Relaxed structures: GeSiO4

Films of GeSiO4 were cut with (001) or (010) faces. Each has the bulk's composition, and bare surfaces. Indices refer to the conventional cell of the ordered crystal (P21/c). On the tetragonal axes of the simpler crystal in which Si and Ge aren't told apart, (001) is of the type {101} and (010) is of the type {100}. The in-plane lattice was held at the bulk's, and all atoms relaxed.

The (001) surface of GeSiO4 (P21/c), 9.4 Å film, relaxed in PBEsol (GPAW):
24
Lattice="5.1337 0 0 0 4.3318 0 0 0 21.5893" pbc="T T F"
O 2.919 2.886 6.375
O 0.473 3.623 6.425
Ge 4.415 2.527 7.249
Si 1.87 3.853 7.268
O 2.949 0.711 7.809
O 0.4 1.359 8.049
O 1.629 3.369 8.881
O 4.233 3.089 8.986
Ge 3.052 0.105 9.595
Si 0.467 2.155 9.632
O 1.88 1.358 10.31
O 4.508 0.956 10.42
O 0.544 3.122 11.169
O 3.172 3.524 11.279
Ge 2.001 2.271 11.995
Si 4.586 4.321 11.957
O 0.819 0.923 12.603
O 3.424 1.203 12.709
O 4.652 3.524 13.54
O 2.104 2.877 13.78
Ge 0.638 0.362 14.341
Si 3.183 1.687 14.321
O 2.134 0.72 15.214
O 4.579 1.457 15.164

The (010) surface of GeSiO4 (P21/c), 8.7 Å film, relaxed in PBEsol (GPAW):
24
Lattice="5.1352 0 0 -2.0854 4.691 0 0 0 21.2505" pbc="T T F"
O 2.788 3.084 6.423
O 1.367 0.894 6.453
Ge -1.971 4.614 7.336
Si 1.651 2.272 7.43
O 1.467 3.966 8.087
O 0.038 1.728 8.176
O 2.673 1.675 8.699
O -1.044 3.937 8.798
Si -0.99 2.317 9.528
Ge 0.531 4.649 9.547
O 4.136 0.733 10.311
O 0.432 2.968 10.4
O 1.568 0.733 10.939
O 3 2.968 10.85
Si 1.577 2.317 11.722
Ge -2.036 4.649 11.704
O 1.524 3.937 12.453
O 0.105 1.675 12.551
O 2.606 1.728 13.074
O -1.101 3.966 13.164
Si -0.917 2.272 13.821
Ge 0.597 4.614 13.914
O 3.935 0.894 14.798
O 0.22 3.084 14.828
